Relaxed structures: TeI

In TeI, one Te atom in 12 (5-fold site) was replaced by Se, Sb or Bi. All runs used one cell of 24 atoms, in which the atoms and the lattice relaxed.

TeI (C2/m), relaxed in r2SCAN+D3(BJ):
{"group": "C2/m", "cell": {"a": 15.677, "b": 4.205, "c": 12.246, "beta": 129.1}, "sites": [["I", "4i", 0.104, 0, 0.9391], ["I", "4i", 0.1579, 0.5, 0.6881], ["Te", "4i", 0.0815, 0, 0.3427], ["Te", "4i", 0.1986, 0.5, 0.3177]]}

TeI (C2/m), relaxed in rVV10:
{"group": "C2/m", "cell": {"a": 15.475, "b": 4.267, "c": 12.221, "beta": 128.65}, "sites": [["I", "4i", 0.1116, 0, 0.9519], ["I", "4i", 0.1487, 0.5, 0.6897], ["Te", "4i", 0.0771, 0, 0.3354], ["Te", "4i", 0.2006, 0.5, 0.3153]]}

Se substituting for Te (5-fold site) in TeI (C2/m), 1 in 12, relaxed in r2SCAN+D3(BJ):
24
Lattice="7.81 6.2601 -0.0725 -7.81 6.2601 0.0725 0.2035 -6.2601 9.4735" pbc="T T T"
I 5.722 6.247 0.494
I -2.141 4.173 0.581
I -2.088 8.36 0.566
I -4.837 2.06 3.043
Te 0.665 2.101 2.993
I 2.992 4.173 2.953
Te 0.665 6.246 2.993
I -4.837 6.287 3.043
Te -7.134 4.173 3.089
Te -1.356 0.001 3.246
Te -1.382 4.173 3.215
Te -1.356 8.346 3.246
Te 1.546 -2.087 6.234
Te 1.498 2.192 6.215
Te 1.498 6.155 6.215
Te 7.3 2.042 6.404
Se -0.284 4.173 6.42
I 5.111 -0.058 6.462
Te -0.51 0.044 6.476
I -2.699 2.145 6.535
I 5.055 4.173 6.536
I 2.284 -2.087 8.905
I -5.54 -0.017 8.945
I 2.27 2.104 8.873

Se substituting for Te (5-fold site) in TeI (C2/m), 1 in 12, relaxed in rVV10:
24
Lattice="7.7241 6.3546 -0.0795 -7.7241 6.3546 0.0795 0.1932 -6.3546 9.5202" pbc="T T T"
I 5.636 6.334 0.363
I -2.088 8.494 0.442
I -2.126 4.236 0.488
I -4.641 2.098 3.035
Te 0.701 2.132 2.988
I 3.109 4.236 2.981
Te 0.701 6.341 2.988
I -4.641 6.375 3.035
Te -7.009 4.236 3.082
Te -1.361 0.002 3.184
Te -1.376 4.236 3.197
Te -1.361 8.471 3.184
Te 1.53 -2.118 6.324
Te 1.489 2.212 6.307
Te 1.489 6.261 6.307
Te 7.171 2.076 6.446
I 4.91 -0.081 6.504
Te -0.553 0.042 6.525
Se -0.35 4.236 6.477
I -2.814 2.199 6.583
I 4.853 4.236 6.598
I 2.257 2.128 9.032
I 2.263 -2.118 9.061
I -5.467 -0.01 9.111

Sb substituting for Te (5-fold site) in TeI (C2/m), 1 in 12, spin-polarized, relaxed in r2SCAN+D3(BJ):
24
Lattice="7.8312 6.3215 -0.0996 -7.8312 6.3215 0.0996 0.1711 -6.3215 9.4604" pbc="T T T"
I 5.716 6.324 0.494
I -2.11 4.214 0.611
I -2.115 8.427 0.593
I 2.977 4.214 2.946
I -4.86 2.129 2.972
Te 0.681 2.102 2.998
I -4.86 6.299 2.972
Te 0.681 6.327 2.998
Te -7.142 4.214 3.073
Te -1.342 -0.001 3.272
Te -1.314 4.214 3.33
Te -1.342 8.43 3.272
Te 1.528 2.065 6.134
Te 1.528 6.364 6.134
Te 1.527 -2.107 6.184
Te 7.369 2.103 6.345
Te -0.463 0.004 6.445
I 5.049 -0.039 6.388
I -2.782 2.146 6.488
I 5.016 4.214 6.561
Sb -0.565 4.214 6.681
I 2.216 2.109 8.838
I 2.277 -2.107 8.859
I -5.615 -0.002 8.938

Sb substituting for Te (5-fold site) in TeI (C2/m), 1 in 12, spin-polarized, relaxed in rVV10:
24
Lattice="7.7621 6.4137 -0.098 -7.7621 6.4137 0.098 0.1718 -6.4137 9.4779" pbc="T T T"
I 5.663 6.406 0.344
I -2.099 8.56 0.442
I -2.13 4.276 0.516
Te 0.739 2.133 2.982
I -4.66 2.154 2.957
Te -7.007 4.276 3.044
I 3.132 4.276 2.992
I -4.66 6.398 2.957
Te 0.739 6.419 2.982
Te -1.327 -0.001 3.18
Te -1.327 8.552 3.18
Te -1.278 4.276 3.392
Te 1.511 2.092 6.202
Te 1.511 6.46 6.202
Te 1.517 -2.138 6.287
I 4.839 -0.013 6.421
Te 7.242 2.135 6.384
Te -0.52 0.003 6.482
I -2.923 2.151 6.519
Sb -0.638 4.276 6.608
I 4.81 4.276 6.608
I 2.27 -2.138 9.021
I 2.211 2.143 8.967
I -5.551 -0.005 9.065

Bi substituting for Te (5-fold site) in TeI (C2/m), 1 in 12, spin-polarized, relaxed in r2SCAN+D3(BJ):
24
Lattice="7.8543 6.3407 -0.0915 -7.8543 6.3407 0.0915 0.183 -6.3407 9.448" pbc="T T T"
I 5.739 6.344 0.489
I -2.107 4.227 0.613
I -2.115 8.451 0.58
I 2.985 4.227 2.95
I -4.872 2.143 2.953
Te 0.694 2.105 2.991
Te -7.15 4.227 3.05
I -4.872 6.311 2.953
Te 0.694 6.349 2.991
Te -1.327 -0.003 3.26
Te -1.327 8.457 3.26
Te -1.288 4.227 3.351
Te 1.548 2.034 6.122
Te 1.548 6.421 6.122
Te 1.533 -2.114 6.175
Te 7.397 2.124 6.343
Te -0.457 -0.01 6.434
I 5.037 0.005 6.387
I -2.817 2.108 6.478
I 5.038 4.227 6.554
Bi -0.582 4.227 6.715
I 2.292 -2.114 8.847
I 2.229 2.111 8.833
I -5.625 0.003 8.925

Bi substituting for Te (5-fold site) in TeI (C2/m), 1 in 12, spin-polarized, relaxed in rVV10:
24
Lattice="7.7931 6.431 -0.0535 -7.7931 6.431 0.0535 0.2272 -6.431 9.4404" pbc="T T T"
I 5.699 6.427 0.38
I -2.094 8.579 0.433
I -2.118 4.287 0.501
I -4.672 2.159 2.912
I -4.672 6.416 2.912
Te 0.749 2.144 2.969
Te -7.009 4.287 2.976
I 3.132 4.287 2.963
Te 0.749 6.43 2.969
Te -1.299 -0.006 3.182
Te -1.299 8.581 3.182
Te -1.268 4.287 3.36
Te 1.555 -2.144 6.25
Te 1.557 2.074 6.182
Te 1.557 6.501 6.182
I 4.883 0.011 6.399
Te 7.308 2.155 6.401
Te -0.485 -0.011 6.455
I -2.911 2.133 6.453
I 4.874 4.287 6.567
Bi -0.617 4.287 6.74
I 2.286 2.133 8.942
I 2.329 -2.144 8.98
I -5.507 0.011 8.996
